Relaxed structures: Zr2WSi2

Films of Zr2WSi2 with (100) faces were cut to different thicknesses. Each has the bulk's composition, and bare surfaces. Indices refer to the conventional cell of the ordered crystal (P4/mbm). The in-plane lattice was held at the bulk's, and all atoms relaxed.

The (100) surface of Zr2WSi2 (P4/mbm), 6.7 Å film, relaxed in r2SCAN:
10
Lattice="6.6983 0 0 0 3.795 0 0 0 18.6606" pbc="T T F"
Zr 4.683 0 6.622
Si 2.457 1.898 6.68
W 0.006 1.898 7.718
Si 4.15 1.898 8.477
Zr 2.101 0 8.769
Zr 5.45 0 9.892
Si 0.801 1.898 10.184
W 3.355 1.898 10.943
Zr 1.334 0 12.039
Si 5.806 1.898 11.98

The (100) surface of Zr2WSi2 (P4/mbm), 6.7 Å film, relaxed in PBEsol:
10
Lattice="6.6668 0 0 0 3.7526 0 0 0 18.6606" pbc="T T F"
Zr 4.682 0 6.639
Si 2.44 1.876 6.673
W 0.003 1.876 7.728
Si 4.126 1.876 8.48
Zr 2.083 0 8.765
Zr 5.416 0 9.896
Si 0.792 1.876 10.181
W 3.337 1.876 10.932
Zr 1.349 0 12.021
Si 5.773 1.876 11.987

The (100) surface of Zr2WSi2 (P4/mbm), 6.7 Å film, relaxed in r2SCAN+SOC:
10
Lattice="6.6965 0 0 0 3.7977 0 0 0 18.6606" pbc="T T F"
Zr 4.678 0 6.62
Si 2.456 1.899 6.682
W 0.004 1.899 7.717
Si 4.151 1.899 8.478
Zr 2.104 0 8.771
Zr 5.452 0 9.89
Si 0.803 1.899 10.183
W 3.352 1.899 10.943
Zr 1.33 0 12.04
Si 5.804 1.899 11.978

The (100) surface of Zr2WSi2 (P4/mbm), 10.0 Å film, relaxed in r2SCAN:
15
Lattice="6.6983 0 0 0 3.795 0 0 0 21.994" pbc="T T F"
Zr 4.745 0 6.599
Si 2.491 1.898 6.663
W 0.03 1.898 7.702
Si 4.183 1.898 8.456
Zr 2.16 0 8.755
Zr 5.501 0 9.833
Si 0.854 1.898 10.134
W 3.349 1.898 10.997
Si 5.844 1.898 11.86
Zr 1.197 0 12.161
Zr 4.538 0 13.239
Si 2.516 1.898 13.538
W 6.668 1.898 14.292
Si 4.207 1.898 15.331
Zr 1.953 0 15.395

The (100) surface of Zr2WSi2 (P4/mbm), 10.0 Å film, relaxed in PBEsol:
15
Lattice="6.6668 0 0 0 3.7526 0 0 0 21.994" pbc="T T F"
Zr 4.738 0 6.623
Si 2.481 1.876 6.674
W 0.027 1.876 7.719
Si 4.162 1.876 8.473
Zr 2.153 0 8.769
Zr 5.482 0 9.838
Si 0.854 1.876 10.14
W 3.333 1.876 10.997
Si 5.813 1.876 11.854
Zr 1.185 0 12.156
Zr 4.514 0 13.225
Si 2.504 1.876 13.521
W 6.64 1.876 14.275
Si 4.186 1.876 15.32
Zr 1.929 0 15.371

The (100) surface of Zr2WSi2 (P4/mbm), 10.0 Å film, relaxed in r2SCAN+SOC:
15
Lattice="6.6965 0 0 0 3.7977 0 0 0 21.994" pbc="T T F"
Zr 4.735 0 6.599
Si 2.49 1.899 6.668
W 0.027 1.899 7.702
Si 4.181 1.899 8.458
Zr 2.161 0 8.757
Zr 5.5 0 9.834
Si 0.854 1.899 10.134
W 3.348 1.899 10.997
Si 5.843 1.899 11.86
Zr 1.197 0 12.16
Zr 4.536 0 13.237
Si 2.515 1.899 13.536
W 6.669 1.899 14.292
Si 4.207 1.899 15.326
Zr 1.962 0 15.395

The (100) surface of Zr2WSi2 (P4/mbm), 13.3 Å film, relaxed in r2SCAN:
20
Lattice="6.6983 0 0 0 3.795 0 0 0 25.3274" pbc="T T F"
Zr 4.723 0 6.597
Si 2.47 1.898 6.656
W 0.016 1.898 7.685
Si 4.163 1.898 8.448
Zr 2.134 0 8.754
Zr 5.477 0 9.828
Si 0.832 1.898 10.12
W 3.333 1.898 10.979
Si 5.83 1.898 11.851
Zr 1.165 0 12.139
Zr 4.514 0 13.188
Si 2.481 1.898 13.476
W 6.682 1.898 14.349
Si 4.181 1.898 15.207
Zr 2.128 0 15.5
Zr 5.483 0 16.573
Si 0.813 1.898 16.88
W 3.365 1.898 17.642
Zr 1.374 0 18.73
Si 5.819 1.898 18.671

The (100) surface of Zr2WSi2 (P4/mbm), 13.3 Å film, relaxed in PBEsol:
20
Lattice="6.6668 0 0 0 3.7526 0 0 0 25.3274" pbc="T T F"
Zr 4.718 0 6.626
Si 2.459 1.876 6.672
W 0.008 1.876 7.713
Si 4.138 1.876 8.47
Zr 2.122 0 8.766
Zr 5.452 0 9.84
Si 0.832 1.876 10.133
W 3.317 1.876 10.987
Si 5.799 1.876 11.857
Zr 1.155 0 12.142
Zr 4.488 0 13.185
Si 2.466 1.876 13.471
W 6.65 1.876 14.34
Si 4.165 1.876 15.194
Zr 2.119 0 15.487
Zr 5.456 0 16.561
Si 0.805 1.876 16.857
W 3.341 1.876 17.614
Zr 1.384 0 18.701
Si 5.792 1.876 18.655

The (100) surface of Zr2WSi2 (P4/mbm), 13.3 Å film, relaxed in r2SCAN+SOC:
20
Lattice="6.6965 0 0 0 3.7977 0 0 0 25.3274" pbc="T T F"
Zr 4.716 0 6.598
Si 2.47 1.899 6.66
W 0.014 1.899 7.686
Si 4.162 1.899 8.45
Zr 2.137 0 8.755
Zr 5.476 0 9.829
Si 0.833 1.899 10.121
W 3.333 1.899 10.979
Si 5.829 1.899 11.852
Zr 1.165 0 12.139
Zr 4.513 0 13.188
Si 2.481 1.899 13.476
W 6.681 1.899 14.348
Si 4.181 1.899 15.207
Zr 2.128 0 15.498
Zr 5.485 0 16.572
Si 0.814 1.899 16.877
W 3.362 1.899 17.642
Zr 1.367 0 18.729
Si 5.819 1.899 18.667
